Crystal record: Zn2SnSe2S2 (P2)

This crystal was modelled from Zn2SnSe4 (P-42m) by replacing 50% of the Se by S in an ordered pattern.

Structure relaxed by HSE06 in the program VASP. Relaxed separately: r2SCAN (VASP) and the machine-learned potential PET-MAD-S 1.6.

Computing times, on virtual CPUs of a shared Intel Xeon server
Method | k-points | One run
HSE06 (VASP) | 3×3×3 | 6 min on 4 CPUs
r2SCAN (VASP) | 5×5×5 | 3.7 min on 2 CPUs
revTPSS (VASP) | 5×5×5 | 3.5 min on 2 CPUs
HSEsol (VASP) | 3×3×3 | 2.6 min on 6 CPUs
PET-MAD-S 1.6 | n/a | under 1 s on 1 CPU
One run is the wall time to compute the 7-atom cell from scratch, at fixed geometry with those k-points, plus any analysis of its bands, orbitals and charges, which differs between methods. Semilocal runs correct the energies, forces and stresses of HSE06 (VASP) for a coarse k-mesh, and a single run's time leaves them out.

The formation energy's elemental references include the S8 molecule. Optical values are for the mean permittivity over polarisations, from direct transitions, broadened by 0.1 eV or more, and lack excitons, local fields and phonons. They have a k-mesh of their own (8×8×8), which can leave them a few per cent off. For HSE06 they come from its own bands, often on a coarser mesh. The onset of absorption is not the band gap. In tests on known crystals, it was typically 23% too low in PBEsol and 8% too low in r2SCAN, but 9% too high with the hybrid HSE06. In tests on transparent crystals, the index at 589 nm was typically 11% too high in PBEsol and 6% too high in r2SCAN, and 3 or 4% off with the hybrid HSE06. The HSE06 k-mesh is coarse, which can put its gap about 0.1 eV off.

The crystal is monoclinic (P2). Its primitive cell in extended XYZ format, in Å:
7
Lattice="5.5954 0 0.0669 0 5.5641 0 0.0667 0 5.4415" pbc="T T T"
Zn 0 2.712 0
Zn 2.798 0.041 0.033
S 4.236 1.319 1.409
S 1.426 1.319 4.099
Se 1.274 4.271 1.446
Se 4.388 4.271 4.062
Sn 2.831 2.76 2.754

Property | Method and value
Band gap (eV) | HSE06 gives 1.74, r2SCAN gives 1.09
Formation energy (eV/atom) | HSE06 gives −0.656, r2SCAN gives −0.680, PET-MAD-S 1.6 gives −0.703
Volume per atom (Å³) | HSE06 gives 24.20, r2SCAN gives 23.88, PET-MAD-S 1.6 gives 23.97
Onset of strong absorption (10 per μm), in eV | HSE06 gives 3.26, r2SCAN gives 2.63
Reflectance at 589 nm (%) | HSE06 gives 19.9, r2SCAN gives 23.3

In HSE06 the gap is direct; the valence edge is mainly Se p and S p. SOGGA11 in the program VASP disagrees on the volume per atom, giving 27.18 Å³. Local-orbital PBEsol in the program SIESTA disagrees on the band gap, giving 0.38 eV.

At 0 K, PET-MAD-S 1.6 finds no imaginary vibration in a supercell of 56 atoms. Its HSE06 energy of mixing from Zn2SnSe4 and Zn2SnS4 in the P-42m structure is +5 meV/atom.